Relaxed structures: ScNiBi

Biaxial strain was applied to ScNiBi in the (001) plane. Positive strain is tensile. The atoms and the rest of the lattice relaxed, so that the only stress is the imposed one.

ScNiBi (F-43m), -0.8% biaxial strain in the (001) plane, relaxed in PBE (GPAW):
{"group": "I-4m2", "cell": {"a": 4.384, "c": 6.281}, "sites": [["Bi", "2a", 0, 0, 0], ["Ni", "2c", 0, 0.5, 0.25], ["Sc", "2b", 0, 0, 0.5]]}

ScNiBi (F-43m), -1.6% biaxial strain in the (001) plane, relaxed in PBE (GPAW):
{"group": "I-4m2", "cell": {"a": 4.349, "c": 6.314}, "sites": [["Bi", "2a", 0, 0, 0], ["Ni", "2c", 0, 0.5, 0.25], ["Sc", "2b", 0, 0, 0.5]]}

ScNiBi (F-43m), -2.4% biaxial strain in the (001) plane, relaxed in PBE (GPAW):
{"group": "I-4m2", "cell": {"a": 4.313, "c": 6.348}, "sites": [["Bi", "2a", 0, 0, 0], ["Ni", "2c", 0, 0.5, 0.25], ["Sc", "2b", 0, 0, 0.5]]}

ScNiBi (F-43m), -2.4% biaxial strain in the (001) plane, other dimensions held, relaxed in PBE (GPAW):
{"group": "I-4m2", "cell": {"a": 4.313, "c": 6.25}, "sites": [["Bi", "2a", 0, 0, 0], ["Ni", "2c", 0, 0.5, 0.25], ["Sc", "2b", 0, 0, 0.5]]}
